Relaxed structures: Ga2B2N3As

Hydrostatic pressure was applied to Ga2B2N3As. The atoms and the lattice relaxed at each pressure.

Ga2B2N3As (P3m1), unstable to distortion according to a learned potential, relaxed in LDA (GPAW):
{"group": "P3m1", "cell": {"a": 2.612, "c": 16.332}, "sites": [["As", "1a", 0, 0, 0.2504], ["B", "1b", "1/3", "2/3", 0.6352], ["B", "1b", "1/3", "2/3", 0.8347], ["Ga", "1b", "1/3", "2/3", 0.0503], ["Ga", "1b", "1/3", "2/3", 0.4342], ["N", "1a", 0, 0, 0.6355], ["N", "1c", "2/3", "1/3", 0.3255], ["N", "1c", "2/3", "1/3", 0.8343]]}

Ga2B2N3As (P3m1), at 2 GPa, relaxed in r2SCAN+rVV10 (VASP):
{"group": "P3m1", "cell": {"a": 2.619, "c": 16.207}, "sites": [["As", "1a", 0, 0, 0.2499], ["B", "1b", "1/3", "2/3", 0.6378], ["B", "1b", "1/3", "2/3", 0.8329], ["Ga", "1b", "1/3", "2/3", 0.0444], ["Ga", "1b", "1/3", "2/3", 0.4416], ["N", "1a", 0, 0, 0.6381], ["N", "1c", "2/3", "1/3", 0.3229], ["N", "1c", "2/3", "1/3", 0.8324]]}

Ga2B2N3As (P3m1), at 2 GPa, relaxed in rev-vdW-DF2 (VASP):
{"group": "P3m1", "cell": {"a": 2.637, "c": 15.992}, "sites": [["As", "1a", 0, 0, 0.2465], ["B", "1b", "1/3", "2/3", 0.6381], ["B", "1b", "1/3", "2/3", 0.8348], ["Ga", "1b", "1/3", "2/3", 0.0445], ["Ga", "1b", "1/3", "2/3", 0.4407], ["N", "1a", 0, 0, 0.6387], ["N", "1c", "2/3", "1/3", 0.3224], ["N", "1c", "2/3", "1/3", 0.8343]]}

Ga2B2N3As (P3m1), at 2 GPa, relaxed in LDA (GPAW):
{"group": "P3m1", "cell": {"a": 2.607, "c": 15.505}, "sites": [["As", "1a", 0, 0, 0.2433], ["B", "1b", "1/3", "2/3", 0.6381], ["B", "1b", "1/3", "2/3", 0.8374], ["Ga", "1b", "1/3", "2/3", 0.0462], ["Ga", "1b", "1/3", "2/3", 0.4372], ["N", "1a", 0, 0, 0.6387], ["N", "1c", "2/3", "1/3", 0.3221], ["N", "1c", "2/3", "1/3", 0.837]]}

Ga2B2N3As (P3m1), at 4 GPa, relaxed in r2SCAN+rVV10 (VASP):
{"group": "P3m1", "cell": {"a": 2.612, "c": 15.655}, "sites": [["As", "1a", 0, 0, 0.2445], ["B", "1b", "1/3", "2/3", 0.6393], ["B", "1b", "1/3", "2/3", 0.8353], ["Ga", "1b", "1/3", "2/3", 0.0434], ["Ga", "1b", "1/3", "2/3", 0.4429], ["N", "1a", 0, 0, 0.6399], ["N", "1c", "2/3", "1/3", 0.3199], ["N", "1c", "2/3", "1/3", 0.8348]]}

Ga2B2N3As (P3m1), at 4 GPa, relaxed in rev-vdW-DF2 (VASP):
{"group": "P3m1", "cell": {"a": 2.63, "c": 15.479}, "sites": [["As", "1a", 0, 0, 0.2424], ["B", "1b", "1/3", "2/3", 0.6397], ["B", "1b", "1/3", "2/3", 0.8361], ["Ga", "1b", "1/3", "2/3", 0.0424], ["Ga", "1b", "1/3", "2/3", 0.4424], ["N", "1a", 0, 0, 0.6405], ["N", "1c", "2/3", "1/3", 0.3208], ["N", "1c", "2/3", "1/3", 0.8356]]}

Ga2B2N3As (P3m1), at 4 GPa, relaxed in LDA (GPAW):
{"group": "P3m1", "cell": {"a": 2.602, "c": 14.959}, "sites": [["As", "1a", 0, 0, 0.2381], ["B", "1b", "1/3", "2/3", 0.6401], ["B", "1b", "1/3", "2/3", 0.8394], ["Ga", "1b", "1/3", "2/3", 0.0436], ["Ga", "1b", "1/3", "2/3", 0.4393], ["N", "1a", 0, 0, 0.641], ["N", "1c", "2/3", "1/3", 0.3195], ["N", "1c", "2/3", "1/3", 0.8389]]}

Ga2B2N3As (P3m1), at 6 GPa, relaxed in r2SCAN+rVV10 (VASP):
{"group": "P3m1", "cell": {"a": 2.606, "c": 15.29}, "sites": [["As", "1a", 0, 0, 0.2415], ["B", "1b", "1/3", "2/3", 0.6403], ["B", "1b", "1/3", "2/3", 0.8363], ["Ga", "1b", "1/3", "2/3", 0.0425], ["Ga", "1b", "1/3", "2/3", 0.4437], ["N", "1a", 0, 0, 0.6412], ["N", "1c", "2/3", "1/3", 0.3188], ["N", "1c", "2/3", "1/3", 0.8357]]}

Ga2B2N3As (P3m1), at 6 GPa, relaxed in rev-vdW-DF2 (VASP):
{"group": "P3m1", "cell": {"a": 2.624, "c": 15.064}, "sites": [["As", "1a", 0, 0, 0.2385], ["B", "1b", "1/3", "2/3", 0.6411], ["B", "1b", "1/3", "2/3", 0.8376], ["Ga", "1b", "1/3", "2/3", 0.041], ["Ga", "1b", "1/3", "2/3", 0.4438], ["N", "1a", 0, 0, 0.6421], ["N", "1c", "2/3", "1/3", 0.3189], ["N", "1c", "2/3", "1/3", 0.8371]]}

Ga2B2N3As (P3m1), at 6 GPa, relaxed in LDA (GPAW) (doubtful: it relaxed to a cell whose proportions differ from the given one's by over 8%):
{"group": "P3m1", "cell": {"a": 2.612, "c": 14.043}, "sites": [["As", "1a", 0, 0, 0.2239], ["B", "1b", "1/3", "2/3", 0.6443], ["B", "1b", "1/3", "2/3", 0.8484], ["Ga", "1b", "1/3", "2/3", 0.0412], ["Ga", "1b", "1/3", "2/3", 0.4411], ["N", "1a", 0, 0, 0.6455], ["N", "1c", "2/3", "1/3", 0.3082], ["N", "1c", "2/3", "1/3", 0.8474]]}
